Relaxed structures: PtPd3Ni2Si3

One point defect at a time was put into PtPd3Ni2Si3: Ni vacancy; Si-on-Ni antisite; Pd vacancy (site 2 of 2). The perfect cell has 36 atoms. Its lattice was held, and the atoms relaxed.

A neutral Ni vacancy in PtPd3Ni2Si3 (Amm2), 36-atom cell, relaxed in PBEsol:
35
Lattice="7.0479 0 0 3.5239 0 -6.2741 0 10.559 0" pbc="T T T"
Si 5.259 0.019 -6.218
Si 8.837 0.019 -6.218
Ni 7.048 1.336 -5.478
Ni 3.524 9.212 -5.469
Ni 7.048 9.217 -5.455
Pt 3.524 5.29 -4.771
Pt 7.048 5.255 -4.768
Pd 5.215 3.042 -4.355
Pd 8.881 3.042 -4.355
Pd 5.289 7.484 -4.299
Pd 8.807 7.484 -4.299
Pd 5.249 0.038 -3.862
Pd 8.847 0.038 -3.862
Si 3.524 1.777 -3.194
Si 7.048 1.787 -3.211
Si 3.524 8.777 -3.185
Si 7.048 8.773 -3.172
Si 1.762 5.264 -3.102
Si 5.286 5.264 -3.102
Ni 7.048 3.908 -2.357
Ni 3.524 3.916 -2.341
Ni 3.524 6.631 -2.337
Ni 7.048 6.623 -2.341
Pt 3.524 0.011 -1.614
Pt 7.048 0.022 -1.612
Pd 1.766 8.366 -1.17
Pd 5.282 8.366 -1.17
Pd 1.72 2.202 -1.108
Pd 5.328 2.202 -1.108
Pd 1.765 5.282 -0.723
Pd 5.283 5.282 -0.723
Si 3.524 3.47 -0.057
Si 7.048 7.073 -0.062
Si 7.048 3.49 -0.042
Si 3.524 7.071 -0.045

A neutral Si-on-Ni antisite in PtPd3Ni2Si3 (Amm2), 36-atom cell, relaxed in PBEsol:
36
Lattice="7.0479 0 0 3.5239 0 -6.2741 0 10.559 0" pbc="T T T"
Si 5.353 10.442 -6.259
Si 8.743 10.442 -6.259
Ni 7.048 1.336 -5.485
Ni 3.524 9.249 -5.474
Si 3.524 1.36 -5.407
Ni 7.048 9.17 -5.432
Pt 7.048 5.238 -4.773
Pt 3.524 5.295 -4.76
Pd 5.221 3.03 -4.359
Pd 8.874 3.03 -4.359
Pd 5.289 7.482 -4.316
Pd 8.807 7.482 -4.316
Pd 5.254 0.07 -3.876
Pd 8.842 0.07 -3.876
Si 7.048 1.78 -3.203
Si 3.524 8.752 -3.206
Si 7.048 8.754 -3.175
Si 1.76 5.294 -3.109
Si 5.288 5.294 -3.109
Si 3.524 1.885 -2.946
Ni 7.048 3.907 -2.4
Ni 3.524 3.983 -2.307
Ni 3.524 6.635 -2.349
Ni 7.048 6.609 -2.348
Pt 3.524 10.531 -1.652
Pt 7.048 10.551 -1.633
Pd 1.752 8.334 -1.188
Pd 5.296 8.334 -1.188
Pd 1.705 2.181 -1.069
Pd 5.343 2.181 -1.069
Pd 1.78 5.321 -0.726
Pd 5.268 5.321 -0.726
Si 7.048 3.671 -0.152
Si 3.524 3.479 -0.06
Si 3.524 7.058 -0.045
Si 7.048 7.074 -0.049

A neutral Pd vacancy (site 2 of 2) in PtPd3Ni2Si3 (Amm2), 36-atom cell, relaxed in PBEsol:
{"group": "Amm2", "cell": {"a": 10.559, "b": 7.048, "c": 12.548}, "sites": [["Ni", "8f", 0.1268, 0.2482, 0.1857], ["Ni", "8f", 0.3716, 0.2487, 0.937], ["Pd", "2a", 0, 0, 0.0577], ["Pd", "2b", 0.5, 0, 0.3073], ["Pd", "2b", 0.5, 0, 0.808], ["Pd", "4c", 0.2049, 0, 0.3488], ["Pd", "4c", 0.208, 0, 0.8398], ["Pd", "4c", 0.2863, 0, 0.591], ["Pd", "4c", 0.2918, 0, 0.0954], ["Pt", "4d", 0, 0.2435, 0.8793], ["Pt", "4e", 0.5, 0.2473, 0.6304], ["Si", "2a", 0, 0, 0.2496], ["Si", "2a", 0, 0, 0.7293], ["Si", "2b", 0.5, 0, 0.4967], ["Si", "2b", 0.5, 0, 0.9982], ["Si", "8f", 0.1676, 0.2484, 0.0041], ["Si", "8f", 0.3298, 0.2489, 0.2549]]}
